Cu4Hg2Si2SeS5Te2 (Cm)

Cu4Hg2Si2SeS5Te2 was modelled from Cu2HgSiSe3Te (Cm) by replacing 83.3% of the Se by S in an ordered pattern.

How was it computed?
Structure relaxed by HSE06 in our DFT code. Also run on that structure: r2SCAN+SOC (our DFT code). Relaxed separately: r2SCAN (our DFT code).

Computing times, on virtual CPUs of a shared AMD EPYC server
Method | k-points | One run
HSE06 (our DFT code) | 4×4×3 | 3.2 min on 4 CPUs
r2SCAN (our DFT code) | 4×4×3 | 3 min on 1 CPU
r2SCAN+SOC (our DFT code) | 4×4×3 | 4.6 min on 4 CPUs
PBEsol0 (our DFT code) | 2×2×2 | 2.1 min on 1 CPU
One run is the wall time to compute the 16-atom cell from scratch, at fixed geometry with those k-points, plus any analysis of its bands, orbitals and charges, which differs between methods.

The formation energy's elemental references include the S8 molecule.

Where are the atoms?
The crystal is monoclinic, Cm (No. 8), with a = 10.840 Å, b = 8.009 Å, c = 8.114 Å, β = 91.4°. Its sites are Si 2a (0.7711, 0, 0.740), 2a (0.2690, 0, 0.232); Cu 4b (0.4859, 0.237, 0.501), 4b (0.4984, 0.276, 0.004); Se 2a (0.6308, 0, 0.525); S 2a (0.1380, 0, 0.028), 4b (0.3863, 0.216, 0.243), 4b (0.3875, 0.283, 0.750); Te 2a (0.6196, 0, 0.967), 2a (0.1213, 0, 0.466); Hg 2a (0.7541, 0, 0.254), 2a (0.2531, 0, 0.756).

What does the calculation predict?
Band gap (eV): HSE06 gives 1.18, r2SCAN gives 0.50, r2SCAN+SOC gives 0.50
Formation energy (eV/atom): HSE06 gives −0.412, r2SCAN gives −0.370
Volume per atom (Å³): HSE06 gives 22.01, r2SCAN gives 21.72
Harmonic-mean electron mass (m_e): HSE06 gives 0.177, r2SCAN+SOC gives 0.160

In HSE06 the gap is nearly direct in this ordered cell. The hybrid PBEsol0 in our DFT code disagrees on the band gap, giving 1.80 eV. AK13 in the program VASP disagrees on the harmonic-mean electron mass, giving 0.316 m_e.

What is known of its stability?
At 0 K, PBEsol in our DFT code finds no imaginary vibration at the zone centre. Its HSE06 energy of mixing from Cu2HgSiSe3Te and Cu2HgSiS3Te in the Cm structure is +4 meV/atom.